Relaxed structures: Ta2AuAl

In Ta2AuAl, every Al atom was replaced by Mg, Si or Zn. Each began in the structure of Ta2AuAl, and the atoms and the lattice relaxed within its symmetry.

Ta2AuAl (P4/mmm), relaxed in rVV10 (VASP):
{"group": "P4/mmm", "cell": {"a": 2.904, "c": 8.278}, "sites": [["Al", "1d", 0.5, 0.5, 0.5], ["Au", "1c", 0.5, 0.5, 0], ["Ta", "2g", 0, 0, 0.2649]]}

Ta2AuAl (P4/mmm), relaxed in OFR2 (VASP):
{"group": "P4/mmm", "cell": {"a": 2.85, "c": 8.16}, "sites": [["Al", "1d", 0.5, 0.5, 0.5], ["Au", "1c", 0.5, 0.5, 0], ["Ta", "2g", 0, 0, 0.2618]]}

Ta2AuAl (P4/mmm), relaxed in rSCAN (VASP):
{"group": "P4/mmm", "cell": {"a": 2.86, "c": 8.216}, "sites": [["Al", "1d", 0.5, 0.5, 0.5], ["Au", "1c", 0.5, 0.5, 0], ["Ta", "2g", 0, 0, 0.2628]]}

Ta2AuAl (P4/mmm), relaxed in HSE06 (our DFT code):
{"group": "P4/mmm", "cell": {"a": 2.858, "c": 8.221}, "sites": [["Al", "1d", 0.5, 0.5, 0.5], ["Au", "1c", 0.5, 0.5, 0], ["Ta", "2g", 0, 0, 0.2623]]}

Ta2AuAl (P4/mmm), relaxed in HSEsol (our DFT code):
{"group": "P4/mmm", "cell": {"a": 2.838, "c": 8.16}, "sites": [["Al", "1d", 0.5, 0.5, 0.5], ["Au", "1c", 0.5, 0.5, 0], ["Ta", "2g", 0, 0, 0.2618]]}

Ta2AuAl (P4/mmm), relaxed in LDA (SIESTA):
{"group": "P4/mmm", "cell": {"a": 2.824, "c": 8.074}, "sites": [["Al", "1d", 0.5, 0.5, 0.5], ["Au", "1c", 0.5, 0.5, 0], ["Ta", "2g", 0, 0, 0.2616]]}

Ta2AuMg (P4/mmm), relaxed in PBEsol (our DFT code):
{"group": "P4/mmm", "cell": {"a": 2.84, "c": 8.805}, "sites": [["Au", "1c", 0.5, 0.5, 0], ["Mg", "1d", 0.5, 0.5, 0.5], ["Ta", "2g", 0, 0, 0.2378]]}

Ta2AuMg (P4/mmm), relaxed in rVV10 (VASP):
{"group": "P4/mmm", "cell": {"a": 2.923, "c": 8.706}, "sites": [["Au", "1c", 0.5, 0.5, 0], ["Mg", "1d", 0.5, 0.5, 0.5], ["Ta", "2g", 0, 0, 0.2457]]}

Ta2AuMg (P4/mmm), relaxed in OFR2 (VASP):
{"group": "P4/mmm", "cell": {"a": 2.861, "c": 8.655}, "sites": [["Au", "1c", 0.5, 0.5, 0], ["Mg", "1d", 0.5, 0.5, 0.5], ["Ta", "2g", 0, 0, 0.2411]]}

Ta2AuMg (P4/mmm), relaxed in rSCAN (VASP):
{"group": "P4/mmm", "cell": {"a": 2.88, "c": 8.671}, "sites": [["Au", "1c", 0.5, 0.5, 0], ["Mg", "1d", 0.5, 0.5, 0.5], ["Ta", "2g", 0, 0, 0.242]]}

Ta2AuMg (P4/mmm), relaxed in HSE06 (our DFT code):
{"group": "P4/mmm", "cell": {"a": 2.891, "c": 8.622}, "sites": [["Au", "1c", 0.5, 0.5, 0], ["Mg", "1d", 0.5, 0.5, 0.5], ["Ta", "2g", 0, 0, 0.2414]]}

Ta2AuMg (P4/mmm), relaxed in HSEsol (our DFT code):
{"group": "P4/mmm", "cell": {"a": 2.868, "c": 8.568}, "sites": [["Au", "1c", 0.5, 0.5, 0], ["Mg", "1d", 0.5, 0.5, 0.5], ["Ta", "2g", 0, 0, 0.241]]}

Ta2AuMg (P4/mmm), relaxed in LDA (SIESTA):
{"group": "P4/mmm", "cell": {"a": 2.807, "c": 8.744}, "sites": [["Au", "1c", 0.5, 0.5, 0], ["Mg", "1d", 0.5, 0.5, 0.5], ["Ta", "2g", 0, 0, 0.2389]]}

Ta2AuSi (P4/mmm), unstable to distortion according to a learned potential, relaxed in PBEsol (our DFT code):
{"group": "P4/mmm", "cell": {"a": 2.88, "c": 7.677}, "sites": [["Au", "1c", 0.5, 0.5, 0], ["Si", "1d", 0.5, 0.5, 0.5], ["Ta", "2g", 0, 0, 0.2712]]}

Ta2AuSi (P4/mmm), unstable to distortion according to a learned potential, relaxed in rVV10 (VASP):
{"group": "P4/mmm", "cell": {"a": 2.939, "c": 7.802}, "sites": [["Au", "1c", 0.5, 0.5, 0], ["Si", "1d", 0.5, 0.5, 0.5], ["Ta", "2g", 0, 0, 0.2743]]}

Ta2AuSi (P4/mmm), unstable to distortion according to a learned potential, relaxed in OFR2 (VASP):
{"group": "P4/mmm", "cell": {"a": 2.88, "c": 7.699}, "sites": [["Au", "1c", 0.5, 0.5, 0], ["Si", "1d", 0.5, 0.5, 0.5], ["Ta", "2g", 0, 0, 0.2715]]}

Ta2AuSi (P4/mmm), unstable to distortion according to a learned potential, relaxed in rSCAN (VASP):
{"group": "P4/mmm", "cell": {"a": 2.889, "c": 7.76}, "sites": [["Au", "1c", 0.5, 0.5, 0], ["Si", "1d", 0.5, 0.5, 0.5], ["Ta", "2g", 0, 0, 0.2723]]}

Ta2AuSi (P4/mmm), unstable to distortion according to a learned potential, relaxed in HSE06 (our DFT code):
{"group": "P4/mmm", "cell": {"a": 2.879, "c": 7.787}, "sites": [["Au", "1c", 0.5, 0.5, 0], ["Si", "1d", 0.5, 0.5, 0.5], ["Ta", "2g", 0, 0, 0.2721]]}

Ta2AuSi (P4/mmm), unstable to distortion according to a learned potential, relaxed in HSEsol (our DFT code):
{"group": "P4/mmm", "cell": {"a": 2.859, "c": 7.731}, "sites": [["Au", "1c", 0.5, 0.5, 0], ["Si", "1d", 0.5, 0.5, 0.5], ["Ta", "2g", 0, 0, 0.2714]]}

Ta2AuSi (P4/mmm), unstable to distortion according to a learned potential, relaxed in LDA (SIESTA):
{"group": "P4/mmm", "cell": {"a": 2.852, "c": 7.637}, "sites": [["Au", "1c", 0.5, 0.5, 0], ["Si", "1d", 0.5, 0.5, 0.5], ["Ta", "2g", 0, 0, 0.2712]]}

Ta2AuZn (P4/mmm), relaxed in PBEsol (our DFT code):
{"group": "P4/mmm", "cell": {"a": 2.834, "c": 8.048}, "sites": [["Au", "1c", 0.5, 0.5, 0], ["Ta", "2g", 0, 0, 0.2631], ["Zn", "1d", 0.5, 0.5, 0.5]]}

Ta2AuZn (P4/mmm), relaxed in rVV10 (VASP):
{"group": "P4/mmm", "cell": {"a": 2.899, "c": 8.206}, "sites": [["Au", "1c", 0.5, 0.5, 0], ["Ta", "2g", 0, 0, 0.2641], ["Zn", "1d", 0.5, 0.5, 0.5]]}

Ta2AuZn (P4/mmm), relaxed in OFR2 (VASP):
{"group": "P4/mmm", "cell": {"a": 2.836, "c": 8.068}, "sites": [["Au", "1c", 0.5, 0.5, 0], ["Ta", "2g", 0, 0, 0.263], ["Zn", "1d", 0.5, 0.5, 0.5]]}

Ta2AuZn (P4/mmm), relaxed in rSCAN (VASP):
{"group": "P4/mmm", "cell": {"a": 2.85, "c": 8.127}, "sites": [["Au", "1c", 0.5, 0.5, 0], ["Ta", "2g", 0, 0, 0.2631], ["Zn", "1d", 0.5, 0.5, 0.5]]}

Ta2AuZn (P4/mmm), relaxed in HSE06 (our DFT code):
{"group": "P4/mmm", "cell": {"a": 2.859, "c": 8.123}, "sites": [["Au", "1c", 0.5, 0.5, 0], ["Ta", "2g", 0, 0, 0.2609], ["Zn", "1d", 0.5, 0.5, 0.5]]}

Ta2AuZn (P4/mmm), relaxed in HSEsol (our DFT code):
{"group": "P4/mmm", "cell": {"a": 2.837, "c": 8.039}, "sites": [["Au", "1c", 0.5, 0.5, 0], ["Ta", "2g", 0, 0, 0.2614], ["Zn", "1d", 0.5, 0.5, 0.5]]}

Ta2AuZn (P4/mmm), relaxed in LDA (SIESTA):
{"group": "P4/mmm", "cell": {"a": 2.794, "c": 7.999}, "sites": [["Au", "1c", 0.5, 0.5, 0], ["Ta", "2g", 0, 0, 0.2648], ["Zn", "1d", 0.5, 0.5, 0.5]]}

Ta2AuMg (P4/mmm), held on the lattice of Ta2AuAl, relaxed in r2SCAN (our DFT code):
{"group": "P4/mmm", "cell": {"a": 2.86, "c": 8.212}, "sites": [["Au", "1c", 0.5, 0.5, 0], ["Mg", "1d", 0.5, 0.5, 0.5], ["Ta", "2g", 0, 0, 0.2471]]}

Ta2AuMg (P4/mmm), held on the lattice of Ta2AuAl, relaxed in PBEsol (our DFT code):
{"group": "P4/mmm", "cell": {"a": 2.85, "c": 8.144}, "sites": [["Au", "1c", 0.5, 0.5, 0], ["Mg", "1d", 0.5, 0.5, 0.5], ["Ta", "2g", 0, 0, 0.2468]]}

Ta2AuMg (P4/mmm), held on the lattice of Ta2AuAl, relaxed in rVV10 (VASP):
{"group": "P4/mmm", "cell": {"a": 2.904, "c": 8.279}, "sites": [["Au", "1c", 0.5, 0.5, 0], ["Mg", "1d", 0.5, 0.5, 0.5], ["Ta", "2g", 0, 0, 0.25]]}

Ta2AuMg (P4/mmm), held on the lattice of Ta2AuAl, relaxed in OFR2 (VASP):
{"group": "P4/mmm", "cell": {"a": 2.85, "c": 8.16}, "sites": [["Au", "1c", 0.5, 0.5, 0], ["Mg", "1d", 0.5, 0.5, 0.5], ["Ta", "2g", 0, 0, 0.2472]]}

Ta2AuMg (P4/mmm), held on the lattice of Ta2AuAl, relaxed in rSCAN (VASP):
{"group": "P4/mmm", "cell": {"a": 2.86, "c": 8.216}, "sites": [["Au", "1c", 0.5, 0.5, 0], ["Mg", "1d", 0.5, 0.5, 0.5], ["Ta", "2g", 0, 0, 0.2476]]}

Ta2AuMg (P4/mmm), held on the lattice of Ta2AuAl, relaxed in HSE06 (our DFT code):
{"group": "P4/mmm", "cell": {"a": 2.857, "c": 8.223}, "sites": [["Au", "1c", 0.5, 0.5, 0], ["Mg", "1d", 0.5, 0.5, 0.5], ["Ta", "2g", 0, 0, 0.2463]]}

Ta2AuMg (P4/mmm), held on the lattice of Ta2AuAl, relaxed in HSEsol (our DFT code):
{"group": "P4/mmm", "cell": {"a": 2.838, "c": 8.158}, "sites": [["Au", "1c", 0.5, 0.5, 0], ["Mg", "1d", 0.5, 0.5, 0.5], ["Ta", "2g", 0, 0, 0.2461]]}

Ta2AuMg (P4/mmm), held on the lattice of Ta2AuAl, relaxed in LDA (SIESTA):
{"group": "P4/mmm", "cell": {"a": 2.824, "c": 8.073}, "sites": [["Au", "1c", 0.5, 0.5, 0], ["Mg", "1d", 0.5, 0.5, 0.5], ["Ta", "2g", 0, 0, 0.2479]]}
